Relaxed structures: CSi3

Shear strain was applied to CSi3 between [0001] and [1-100]. The strain is the decrease of the right angle between them, in hundredths of a radian. Only the atoms relaxed in the strained cells.

CSi3 (P3m1), +1.8% shear strain between [0001] and [1-100], relaxed in PBEsol (GPAW):
{"group": "Cm", "cell": {"a": 5.82, "b": 3.36, "c": 5.925, "beta": 91.03}, "sites": [["C", "2a", 0.4992, 0.5, 0.5636], ["Si", "2a", 0.0001, 0, 0.8865], ["Si", "2a", 0.3314, 0, 0.4731], ["Si", "2a", 0.3359, 0, 0.0768]]}

CSi3 (P3m1), +3.6% shear strain between [0001] and [1-100], relaxed in PBEsol (GPAW):
{"group": "Cm", "cell": {"a": 5.821, "b": 3.36, "c": 5.926, "beta": 92.06}, "sites": [["C", "2a", 0.4981, 0.5, 0.5635], ["Si", "2a", 0.0004, 0, 0.8865], ["Si", "2a", 0.3294, 0, 0.473], ["Si", "2a", 0.3387, 0, 0.077]]}

CSi3 (P3m1), +5.4% shear strain between [0001] and [1-100], relaxed in PBEsol (GPAW):
{"group": "Cm", "cell": {"a": 5.822, "b": 3.36, "c": 5.927, "beta": 93.09}, "sites": [["C", "2a", 0.4968, 0.5, 0.5635], ["Si", "2a", 0.0009, 0, 0.8864], ["Si", "2a", 0.3272, 0, 0.4728], ["Si", "2a", 0.3418, 0, 0.0773]]}
